Magnetic moments of Rb4Mn3O6 (P-1)

The starting structure is that of K4Ni3O6 (C2/m), with Ni replaced by Mn, and K replaced by Rb.

VASP relaxed the atoms and the lattice in PBE+U, with PBE PAW potentials (O, Mn_pv, Rb_sv), a 520 eV cutoff, Gaussian smearing of 0.05 eV, U = 3.9 eV on Mn d and 4×3×2 k-points along the computed cell's own vectors. r2SCAN was run once at that geometry, with no U, from the same starting spins. The spins are collinear and spin–orbit coupling is left out, so no moment has an orbital part. An atom's moment is the part within a sphere round it, so the atoms' moments needn't add up to the cell's. In a test, such moments on V to Ni lay typically 0.2 to 0.4 μB from measured ordered moments. In a test, a search of spin orders like the one below ended with antiparallel spins for three in four known antiferromagnets, and with parallel ones for seven in eight ferromagnets.

Computing times, on virtual CPUs of a shared Intel Xeon server
Method | k-points | Work | Runs | Total CPU time
PBE+U (VASP) | 4×3×2 | 1 cell of 26 atoms, relaxed | 17 | 16 h
r2SCAN (VASP) | 4×3×2 | 1 cell of 26 atoms, fixed geometry | 1 | 1.7 h
A total includes any relaxation, mostly from another method's geometry, and further runs for band edges, spin states, other properties or references, whose cells and meshes can differ.

The PBE+U formation energy is against the pure elements, each relaxed by the same method but with no U on Mn. It includes the fitted corrections of Wang et al. (2021) that the Materials Project uses: −0.687 eV for each O and −1.668 eV for each Mn. In a test on known compounds, such values lay typically 0.05 eV per atom from measured enthalpies, and over 0.18 in one case of ten. It doesn't show whether the crystal is stable against other compounds.

The crystal is triclinic (P-1). Its 26-atom cell in extended XYZ format, in Å:
26
Lattice="-5.1466 3.3562 0.0035 0.1022 -0.0981 -8.2613 -4.8758 -9.6482 -0.1478" pbc="T T T"
O -5.495 -8.399 -1.485
O -5.511 -4.466 -1.388
O -4.29 -4.493 -6.996
O -4.274 -8.426 -7.093
O -5.016 -8.432 -4.33
O -4.769 -4.46 -4.151
O -5.63 -1.897 -1.409
O -5.646 2.036 -1.312
O -4.426 2.009 -6.921
O -4.409 -1.924 -7.018
O -5.151 -1.93 -4.254
O -4.904 2.042 -4.075
Mn 0 0 0
Mn -5.25 -3.182 -2.8
Mn -9.681 -6.354 -5.678
Mn -5.011 -3.146 -0.072
Mn -0.239 -0.036 -2.727
Mn -4.67 -3.208 -5.606
Rb -3.237 -6.456 -5.298
Rb -6.548 -6.436 -3.183
Rb -3.395 -6.415 -0.939
Rb -6.39 -6.477 -7.542
Rb -3.372 0.046 -5.223
Rb -6.684 0.066 -3.107
Rb -3.53 0.087 -0.863
Rb -6.526 0.025 -7.466

Spin moments in μB, in the same order of atoms:
PBE+U: −0.02 0.02 0.02 −0.02 −0.02 0.02 0.02 −0.02 −0.02 0.02 0.02 −0.02 3.54 −3.72 3.72 −3.54 3.72 −3.72 0.00 0.00 0.00 0.00 0.00 0.00 0.00 0.00
r2SCAN: 0.03 −0.03 −0.03 0.03 0.03 −0.03 −0.03 0.03 0.03 −0.03 −0.03 0.03 3.35 −3.53 3.53 −3.35 3.53 −3.53 0.00 0.00 0.00 0.00 0.00 0.00 0.00 0.00

Property | Method and value
Net spin moment of the 26-atom cell | PBE+U gives 0.00 μB, r2SCAN gives 0.00 μB
Formation energy | PBE+U gives −1.775 eV/atom
Volume | PBE+U gives 20.98 Å³ per atom

In PBE+U the state given has antiparallel spins that cancel, and a gap at the computed k-points. Its spins started with sizes of 5 μB on Mn. The cell was doubled to hold this order. The crystal was first relaxed from a start with parallel spins, and two other patterns of signs were then tried at that geometry. The lower lay 4 meV per atom of Mn below the first state, so it was relaxed in its turn and is the one given. The first had parallel spins, with a net moment of 22.00 μB for this cell. So small a difference leaves the true order open. The relaxation kept the symmetry of the atoms and their starting spins. Any distortions of under 0.02 Å were then averaged out. The crystal started in the space group C2/m and ended in P-1. That change may belong to this one state at 0 K, and need not be seen in a sample.